Relaxed structures from a DFT study of Ge on In's site in InAs (F-43m)

They can include metastable forms, forms that only their symmetry keeps from distorting, and reference structures, such as a clean host or a free molecule. Many lattices were held, and may come from another functional.

A supercell with the defect (32 As, 1 Ge and 31 In atoms, charge +1), relaxed in r2SCAN:
64
Lattice="0 12.2627 0 -12.2627 0 0 0 0 12.2627" pbc="T T T"
In -6.132 -0.001 0.001
Ge -0.001 -0.001 0.001
In -3.048 3.046 0.034
In -6.132 6.131 0.001
In -0.001 6.13 0.001
In -9.216 9.214 0.034
As -10.82 1.443 1.441
As -1.441 10.822 1.441
As -4.609 1.535 1.533
As -7.684 4.579 1.524
As -1.533 4.61 1.533
As -10.728 7.654 1.533
As -4.577 7.685 1.524
As -7.652 10.729 1.533
In -3.048 0.032 3.048
In -0.033 3.046 3.048
In -12.231 9.215 3.048
In -9.216 12.229 3.048
In -6.139 3.069 3.07
In -9.194 6.123 3.07
In -3.07 6.137 3.07
In -6.124 9.192 3.071
As -7.683 1.525 4.577
As -1.533 1.535 4.609
As -10.737 4.579 4.578
As -4.598 4.6 4.599
As -7.663 7.664 4.599
As -1.524 7.685 4.577
As -10.728 10.73 4.609
As -4.578 10.739 4.578
In -6.132 -0.001 6.132
In -0.001 -0.001 6.133
In -9.194 3.069 6.125
In -3.07 3.069 6.139
In -6.133 6.13 6.133
In -0.001 6.131 6.132
In -9.194 9.192 6.139
In -3.071 9.192 6.124
As -10.728 1.535 7.652
As -4.577 1.526 7.683
As -7.663 4.6 7.663
As -1.524 4.579 7.684
As -10.737 7.685 7.684
As -4.599 7.664 7.663
As -7.684 10.739 7.684
As -1.533 10.729 7.652
In -9.216 0.032 9.216
In -12.23 3.046 9.216
In -6.124 3.069 9.194
In -9.194 6.138 9.194
In -3.071 6.123 9.194
In -6.14 9.192 9.194
In -0.034 9.215 9.216
In -3.048 12.229 9.216
As -7.652 1.535 10.728
As -10.728 4.61 10.728
As -4.578 4.579 10.737
As -7.684 7.685 10.737
As -1.533 7.654 10.728
As -4.609 10.73 10.728
As -1.441 1.442 10.82
As -10.82 10.822 10.82
In -9.216 3.047 12.23
In -3.048 9.214 12.23

A supercell with the defect (108 As, 1 Ge and 107 In atoms, charge +1), relaxed in r2SCAN:
216
Lattice="0 18.3941 0 -18.3941 0 0 0 0 18.3941" pbc="T T T"
In -12.248 0.001 -0.001
In -6.147 -0.001 0.001
Ge 0.001 0.001 -0.001
In -3.043 3.043 0.037
In -9.196 3.068 -0.001
In -12.279 6.115 0.001
In 0.001 6.147 -0.001
In -15.326 9.198 -0.001
In -9.197 9.197 -0.001
In -3.068 9.196 0
In -0.001 12.247 0
In -6.115 12.279 0.002
In -9.198 15.326 0
In -15.351 15.35 0.037
As -16.955 1.439 1.437
As -1.438 16.956 1.439
As -10.727 1.534 1.534
As -4.613 1.531 1.533
As -13.828 4.567 1.527
As -7.663 4.599 1.531
As -1.532 4.613 1.532
As -16.86 7.668 1.534
As -10.739 7.655 1.528
As -4.599 7.663 1.531
As -13.796 10.731 1.531
As -7.656 10.738 1.528
As -1.535 10.726 1.535
As -16.863 13.781 1.533
As -10.731 13.795 1.531
As -4.567 13.827 1.529
As -13.782 16.862 1.532
As -7.668 16.859 1.535
In -3.044 0.035 3.044
In -0.037 3.043 3.043
In -18.36 15.35 3.044
In -15.351 18.357 3.044
In -9.198 0 3.068
In -12.267 3.061 3.061
In -6.139 3.072 3.073
In -15.333 6.127 3.06
In -9.199 6.132 3.064
In -3.073 6.139 3.073
In -12.262 9.195 3.064
In -6.132 9.199 3.064
In 0 9.197 3.068
In -15.322 12.255 3.073
In -9.195 12.261 3.064
In -3.062 12.266 3.062
In -12.255 15.322 3.073
In -6.128 15.332 3.062
As -13.829 1.528 4.565
As -7.664 1.53 4.599
As -1.533 1.531 4.613
As -16.867 4.565 4.565
As -10.735 4.593 4.594
As -4.6 4.599 4.6
As -13.801 7.659 4.594
As -7.666 7.664 4.597
As -1.531 7.663 4.6
As -16.864 10.73 4.6
As -10.73 10.729 4.597
As -4.595 10.733 4.595
As -13.795 13.794 4.6
As -7.661 13.799 4.595
As -1.529 13.827 4.567
As -16.863 16.861 4.613
As -10.732 16.863 4.6
As -4.568 16.865 4.567
In -12.281 0.003 6.114
In -6.115 -0.002 6.115
In -0.001 -0.001 6.147
In -15.333 3.062 6.126
In -9.2 3.064 6.132
In -3.073 3.072 6.139
In -18.392 6.113 6.114
In -12.264 6.13 6.129
In -6.134 6.134 6.134
In -15.33 9.194 6.132
In -9.197 9.197 6.131
In -3.064 9.199 6.132
In -12.26 12.26 6.134
In -6.13 12.264 6.13
In -0.002 12.279 6.115
In -15.322 15.321 6.139
In -9.195 15.33 6.133
In -3.063 15.332 6.128
As -16.86 1.534 7.667
As -10.739 1.527 7.655
As -4.599 1.53 7.664
As -13.8 4.594 7.659
As -7.665 4.596 7.665
As -1.531 4.598 7.663
As -16.867 7.655 7.655
As -10.731 7.663 7.663
As -4.597 7.664 7.666
As -13.798 10.729 7.665
As -7.664 10.731 7.663
As -1.528 10.738 7.656
As -16.864 13.795 7.664
As -10.73 13.797 7.666
As -4.595 13.799 7.661
As -13.796 16.863 7.663
As -7.657 16.866 7.656
As -1.535 16.859 7.668
In -15.326 0.001 9.196
In -9.197 0.002 9.197
In -3.068 0 9.198
In -12.261 3.065 9.194
In -6.132 3.064 9.2
In 0.001 3.068 9.196
In -15.329 6.133 9.194
In -9.196 6.133 9.196
In -3.063 6.132 9.199
In -12.262 9.198 9.196
In -6.132 9.197 9.197
In 0.002 9.197 9.197
In -15.33 12.262 9.2
In -9.197 12.263 9.197
In -3.064 12.261 9.195
In -12.262 15.331 9.199
In -6.133 15.33 9.195
In 0 15.326 9.198
As -13.794 1.531 10.73
As -7.655 1.527 10.739
As -1.534 1.534 10.727
As -16.863 4.6 10.73
As -10.729 4.597 10.729
As -4.594 4.594 10.735
As -13.797 7.666 10.729
As -7.663 7.663 10.731
As -1.528 7.655 10.739
As -16.867 10.739 10.739
As -10.731 10.731 10.731
As -4.597 10.728 10.73
As -13.801 13.8 10.735
As -7.666 13.797 10.73
As -1.531 13.794 10.731
As -16.86 16.86 10.727
As -10.739 16.867 10.739
As -4.6 16.863 10.732
In 0 0 12.248
In -12.279 -0.001 12.279
In -6.113 0.002 12.281
In -15.32 3.074 12.253
In -9.194 3.065 12.261
In -3.061 3.061 12.267
In -12.259 6.135 12.259
In -6.129 6.13 12.264
In -0.001 6.115 12.279
In -15.329 9.2 12.261
In -9.196 9.198 12.261
In -3.064 9.195 12.262
In -18.392 12.281 12.281
In -12.264 12.265 12.264
In -6.134 12.26 12.26
In -15.333 15.334 12.267
In -9.2 15.331 12.262
In -3.073 15.322 12.255
As -16.861 1.533 13.78
As -10.73 1.531 13.794
As -4.565 1.527 13.829
As -13.793 4.601 13.793
As -7.659 4.594 13.8
As -1.528 4.566 13.828
As -16.863 7.664 13.794
As -10.728 7.665 13.797
As -4.594 7.659 13.801
As -13.8 10.735 13.8
As -7.665 10.729 13.798
As -1.531 10.731 13.796
As -16.866 13.829 13.829
As -10.735 13.8 13.801
As -4.6 13.794 13.795
As -13.828 16.866 13.828
As -7.663 16.863 13.796
As -1.532 16.862 13.782
In -15.349 0.038 15.349
In -9.196 0.001 15.326
In -18.356 3.046 15.349
In -12.253 3.074 15.32
In -6.126 3.062 15.332
In -15.32 6.141 15.32
In -9.193 6.133 15.329
In -3.061 6.127 15.333
In -12.261 9.2 15.329
In -6.132 9.195 15.33
In 0.001 9.198 15.326
In -15.332 12.268 15.332
In -9.2 12.262 15.33
In -3.073 12.255 15.322
In -12.267 15.333 15.333
In -6.139 15.321 15.322
In -0.036 15.351 15.351
In -3.044 18.357 15.351
As -13.78 1.534 16.861
As -7.667 1.534 16.86
As -16.861 4.614 16.861
As -10.73 4.6 16.863
As -4.565 4.565 16.867
As -13.795 7.664 16.863
As -7.655 7.655 16.867
As -1.534 7.668 16.86
As -16.86 10.727 16.86
As -10.739 10.739 16.867
As -4.599 10.73 16.864
As -13.829 13.829 16.867
As -7.664 13.795 16.864
As -1.533 13.782 16.863
As -10.727 16.86 16.86
As -4.613 16.861 16.863
As -1.437 1.439 16.955
As -16.954 16.957 16.955
In -15.349 3.045 18.356
In -6.113 6.113 18.392
In -12.281 12.281 18.392
In -3.044 15.35 18.36

A supercell with the defect (32 As, 1 Ge and 31 In atoms, charge +1), relaxed in HSE06 with r2SCAN's correction to the forces for the k-mesh:
64
Lattice="0 12.2189 0 -12.2189 0 0 0 0 12.2189" pbc="T T T"
In -6.109 -0.001 0.001
Ge -0.001 -0.001 0.001
In -3.038 3.038 0.034
In -6.11 6.109 0.001
In -0.001 6.11 0.001
In -9.181 9.181 0.034
As -10.779 1.44 1.439
As -1.439 10.78 1.439
As -4.592 1.53 1.528
As -7.656 4.563 1.518
As -1.528 4.594 1.528
As -10.689 7.627 1.528
As -4.561 7.657 1.518
As -7.624 10.691 1.528
In -3.038 0.034 3.038
In -0.034 3.038 3.038
In -12.185 9.181 3.038
In -9.181 12.185 3.038
In -6.119 3.059 3.06
In -9.16 6.1 3.06
In -3.06 6.117 3.06
In -6.101 9.159 3.06
As -7.656 1.52 4.563
As -1.528 1.53 4.592
As -10.699 4.563 4.563
As -4.582 4.584 4.583
As -7.635 7.637 4.582
As -1.518 7.657 4.561
As -10.689 10.691 4.593
As -4.561 10.701 4.561
In -6.11 0 6.11
In -0.001 -0.001 6.109
In -9.161 3.058 6.104
In -3.06 3.059 6.118
In -6.111 6.108 6.111
In -0.001 6.109 6.11
In -9.16 9.159 6.119
In -3.06 9.158 6.101
As -10.69 1.528 7.626
As -7.636 4.583 7.636
As -4.582 7.637 7.635
As -1.528 10.691 7.624
As -4.562 1.52 7.656
As -1.518 4.563 7.656
As -10.699 7.657 7.656
As -7.656 10.701 7.656
In -9.182 0.033 9.182
In -12.186 3.037 9.182
In -6.103 3.058 9.161
In -9.162 6.116 9.162
In -3.06 6.1 9.16
In -6.119 9.159 9.16
In -0.034 9.181 9.181
In -3.038 12.184 9.181
As -7.625 1.528 10.69
As -10.691 4.593 10.691
As -4.563 4.563 10.699
As -1.528 7.626 10.689
As -7.656 7.657 10.699
As -4.592 10.691 10.689
As -1.439 1.44 10.779
As -10.779 10.78 10.779
In -9.182 3.037 12.186
In -3.038 9.181 12.185

A supercell with the defect (32 As, 1 Ge and 31 In atoms, charge +1), relaxed in PBEsol with r2SCAN's correction to the forces for the k-mesh:
64
Lattice="0 12.2452 0 -12.2452 0 0 0 0 12.2452" pbc="T T T"
In -6.123 0.002 0
Ge -0.001 -0.001 0.001
In -3.043 3.041 0.034
In -6.123 6.122 0
In -0.001 6.124 -0.001
In -9.203 9.203 0.034
As -10.799 1.445 1.444
As -1.444 10.801 1.444
As -4.604 1.534 1.533
As -7.673 4.573 1.522
As -1.531 4.605 1.531
As -10.713 7.642 1.532
As -4.571 7.673 1.522
As -7.639 10.715 1.531
In -3.044 0.032 3.043
In -0.034 3.041 3.042
In -12.214 9.202 3.044
In -9.203 12.211 3.043
In -6.132 3.066 3.068
In -9.181 6.114 3.067
In -3.066 6.129 3.066
In -6.115 9.178 3.066
As -7.673 1.522 4.572
As -1.532 1.533 4.604
As -10.722 4.571 4.571
As -4.592 4.594 4.593
As -7.653 7.653 4.592
As -1.521 7.672 4.572
As -10.713 10.714 4.604
As -4.572 10.723 4.572
In -6.122 -0.001 6.124
In 0 0.001 6.123
In -9.179 3.066 6.115
In -3.067 3.065 6.132
In -6.123 6.124 6.122
In 0.001 6.12 6.124
In -9.18 9.178 6.132
In -3.066 9.178 6.114
As -10.712 1.533 7.641
As -1.531 10.714 7.639
As -4.571 1.522 7.673
As -7.651 4.595 7.651
As -1.521 4.572 7.673
As -10.723 7.674 7.673
As -4.592 7.653 7.652
As -7.673 10.723 7.673
In -9.203 0.032 9.203
In -12.213 3.042 9.204
In -6.115 3.067 9.179
In -9.18 6.13 9.18
In -3.068 6.113 9.179
In -6.132 9.178 9.18
In -0.034 9.203 9.203
In -3.043 12.211 9.203
As -7.64 1.534 10.711
As -10.712 4.605 10.713
As -4.571 4.572 10.723
As -1.533 7.642 10.712
As -7.673 7.674 10.724
As -4.604 10.714 10.713
As -1.444 1.445 10.8
As -10.8 10.801 10.8
In -9.203 3.042 12.213
In -3.044 9.202 12.213
